Relaxed structures: MgCuAs

Films of MgCuAs with (11-20) faces were cut to different thicknesses. Each has the bulk's composition, and bare surfaces. Indices refer to the conventional cell of the ordered crystal (P63mc). The in-plane lattice was held at the bulk's, and all atoms relaxed.

MgCuAs (P63mc), relaxed in PBEsol:
{"group": "P6_3mc", "cell": {"a": 4.089, "c": 6.683}, "sites": [["As", "2b", "1/3", "2/3", 0.7944], ["Cu", "2b", "1/3", "2/3", 0.1844], ["Mg", "2a", 0, 0, 0.0013]]}

The (11-20) surface of MgCuAs (P63mc), 4.1 Å film, relaxed in PBEsol:
12
Lattice="6.6833 0 0 0 7.0828 0 0 0 15.0447" pbc="T T F"
As 1.304 1.213 6.413
As 4.646 5.87 6.413
Cu 5.464 1.157 6.616
Mg 3.391 3.528 6.594
Mg 0.049 3.555 6.594
Cu 2.122 5.926 6.616
Cu 2.122 2.385 8.428
Cu 5.464 4.698 8.428
Mg 0.049 0.013 8.451
Mg 3.391 7.07 8.451
As 4.646 2.329 8.631
As 1.304 4.754 8.631

The (11-20) surface of MgCuAs (P63mc), 4.1 Å film, relaxed in r2SCAN:
12
Lattice="6.7352 0 0 0 7.0979 0 0 0 15.0447" pbc="T T F"
As 1.327 1.251 6.416
As 4.694 5.847 6.416
Cu 5.509 1.142 6.584
Cu 2.142 5.956 6.584
Mg 0.034 3.534 6.665
Mg 3.401 3.564 6.665
Mg 3.401 0.015 8.38
Mg 0.034 7.083 8.38
Cu 2.142 2.407 8.461
Cu 5.509 4.691 8.461
As 4.694 2.298 8.629
As 1.327 4.8 8.629

The (11-20) surface of MgCuAs (P63mc), 6.1 Å film, relaxed in PBEsol:
18
Lattice="6.6833 0 0 0 7.0828 0 0 0 17.0893" pbc="T T F"
As 1.327 1.35 6.26
As 4.668 5.733 6.26
Cu 5.607 0.864 6.569
Cu 2.266 6.219 6.569
Mg 6.433 3.485 6.68
Mg 3.091 3.598 6.68
Mg 0.38 0.133 8.545
Cu 2.029 2.146 8.545
As 4.675 2.319 8.545
As 1.333 4.764 8.545
Cu 5.371 4.937 8.545
Mg 3.722 6.95 8.545
Mg 6.433 3.485 10.41
Mg 3.091 3.598 10.41
Cu 5.607 0.864 10.52
Cu 2.266 6.219 10.52
As 1.327 1.35 10.829
As 4.668 5.733 10.829

The (11-20) surface of MgCuAs (P63mc), 8.2 Å film, relaxed in PBEsol:
24
Lattice="6.6833 0 0 0 7.0828 0 0 0 19.134" pbc="T T F"
As 1.34 1.322 6.382
As 4.682 5.76 6.382
Cu 5.606 0.904 6.545
Cu 2.265 6.179 6.545
Mg 6.447 3.519 6.615
Mg 3.106 3.564 6.615
As 4.693 2.331 8.415
As 1.351 4.752 8.415
Mg 0.182 0.068 8.595
Cu 2.05 2.262 8.599
Cu 5.391 4.821 8.599
Mg 3.523 7.015 8.595
Cu 5.391 1.28 10.535
Mg 3.523 3.474 10.539
Mg 0.182 3.609 10.539
Cu 2.05 5.803 10.535
As 1.351 1.211 10.719
As 4.693 5.872 10.719
Mg 3.106 0.022 12.519
Mg 6.447 7.06 12.519
Cu 2.265 2.638 12.589
Cu 5.606 4.445 12.589
As 4.682 2.219 12.752
As 1.34 4.864 12.752

The (11-20) surface of MgCuAs (P63mc), 8.2 Å film, relaxed in r2SCAN:
24
Lattice="6.7352 0 0 0 7.0979 0 0 0 19.134" pbc="T T F"
As 1.334 1.391 6.331
As 4.702 5.707 6.331
Cu 5.699 0.799 6.456
Cu 2.331 6.299 6.456
Mg 6.436 3.475 6.674
Mg 3.068 3.623 6.674
As 4.684 2.29 8.396
As 1.317 4.808 8.396
Mg 0.229 0.139 8.567
Cu 2.093 2.22 8.602
Cu 5.46 4.878 8.602
Mg 3.597 6.959 8.567
Cu 5.46 1.329 10.532
Cu 2.093 5.769 10.532
Mg 3.597 3.41 10.567
Mg 0.229 3.688 10.567
As 1.317 1.259 10.737
As 4.684 5.839 10.737
Mg 3.068 0.074 12.46
Mg 6.436 7.024 12.46
Cu 2.331 2.75 12.678
Cu 5.699 4.348 12.678
As 4.702 2.158 12.803
As 1.334 4.94 12.803
